Relaxed structures: CoRhNi10

Shear strain was applied to CoRhNi10 between [001] and [110]. The strain is the decrease of the right angle between them, in hundredths of a radian. Indices refer to the conventional cell of the ordered crystal (I4/mmm). On the tetragonal axes of the simpler crystal in which Co and Rh aren't told apart, [001] is of the type <001> and [110] is of the type <100>. Only the atoms relaxed in the strained cells.

CoRhNi10 (I4/mmm), spin-polarized, relaxed in r2SCAN:
{"group": "I4/mmm", "cell": {"a": 3.513, "c": 21.182}, "sites": [["Co", "2b", 0, 0, 0.5], ["Ni", "4d", 0, 0.5, 0.25], ["Ni", "4e", 0, 0, 0.169], ["Ni", "4e", 0, 0, 0.331], ["Ni", "8g", 0, 0.5, 0.0869], ["Rh", "2a", 0, 0, 0]]}

CoRhNi10 (I4/mmm), spin-polarized, relaxed in PBEsol:
{"group": "I4/mmm", "cell": {"a": 3.497, "c": 21.022}, "sites": [["Co", "2b", 0, 0, 0.5], ["Ni", "4d", 0, 0.5, 0.25], ["Ni", "4e", 0, 0, 0.1689], ["Ni", "4e", 0, 0, 0.3313], ["Ni", "8g", 0, 0.5, 0.0864], ["Rh", "2a", 0, 0, 0]]}

CoRhNi10 (I4/mmm), +0.75% shear strain between [001] and [110], spin-polarized, relaxed in r2SCAN:
{"group": "C2/m", "cell": {"a": 4.968, "b": 4.968, "c": 10.86, "beta": 102.79}, "sites": [["Co", "2c", 0, 0, 0.5], ["Ni", "4g", 0, 0.25, 0], ["Ni", "4i", 0.1691, 0.5, 0.8381], ["Ni", "4i", 0.1691, 0, 0.838], ["Ni", "8j", 0.1632, 0.2498, 0.3261], ["Rh", "2d", 0, 0.5, 0.5]]}

CoRhNi10 (I4/mmm), +0.75% shear strain between [001] and [110], spin-polarized, relaxed in PBEsol:
{"group": "C2/m", "cell": {"a": 4.946, "b": 4.946, "c": 10.78, "beta": 102.83}, "sites": [["Co", "2c", 0, 0, 0.5], ["Ni", "4g", 0, 0.25, 0], ["Ni", "4i", 0.1687, 0, 0.8373], ["Ni", "4i", 0.1688, 0.5, 0.8377], ["Ni", "8j", 0.1639, 0.2498, 0.3273], ["Rh", "2d", 0, 0.5, 0.5]]}

CoRhNi10 (I4/mmm), +1.5% shear strain between [001] and [110], spin-polarized, relaxed in r2SCAN:
{"group": "C2/m", "cell": {"a": 4.968, "b": 4.968, "c": 10.842, "beta": 102.38}, "sites": [["Co", "2c", 0, 0, 0.5], ["Ni", "4g", 0, 0.25, 0], ["Ni", "4i", 0.1691, 0.5, 0.8381], ["Ni", "4i", 0.1692, 0, 0.838], ["Ni", "8j", 0.1632, 0.2496, 0.3261], ["Rh", "2d", 0, 0.5, 0.5]]}

CoRhNi10 (I4/mmm), +1.5% shear strain between [001] and [110], spin-polarized, relaxed in PBEsol:
{"group": "C2/m", "cell": {"a": 4.946, "b": 4.946, "c": 10.762, "beta": 102.42}, "sites": [["Co", "2c", 0, 0, 0.5], ["Ni", "4g", 0, 0.25, 0], ["Ni", "4i", 0.1686, 0, 0.8373], ["Ni", "4i", 0.1687, 0.5, 0.8377], ["Ni", "8j", 0.1642, 0.2496, 0.3273], ["Rh", "2d", 0, 0.5, 0.5]]}

CoRhNi10 (I4/mmm), +2.25% shear strain between [001] and [110], spin-polarized, relaxed in r2SCAN:
{"group": "C2/m", "cell": {"a": 4.968, "b": 4.968, "c": 10.824, "beta": 101.97}, "sites": [["Co", "2c", 0, 0, 0.5], ["Ni", "4g", 0, 0.2499, 0], ["Ni", "4i", 0.1691, 0.5, 0.8381], ["Ni", "4i", 0.1692, 0, 0.838], ["Ni", "8j", 0.1633, 0.2494, 0.3261], ["Rh", "2d", 0, 0.5, 0.5]]}

CoRhNi10 (I4/mmm), +2.25% shear strain between [001] and [110], spin-polarized, relaxed in PBEsol:
{"group": "C2/m", "cell": {"a": 4.946, "b": 4.946, "c": 10.744, "beta": 102.01}, "sites": [["Co", "2c", 0, 0, 0.5], ["Ni", "4g", 0, 0.25, 0], ["Ni", "4i", 0.1686, 0, 0.8373], ["Ni", "4i", 0.1686, 0.5, 0.8377], ["Ni", "8j", 0.1644, 0.2495, 0.3273], ["Rh", "2d", 0, 0.5, 0.5]]}
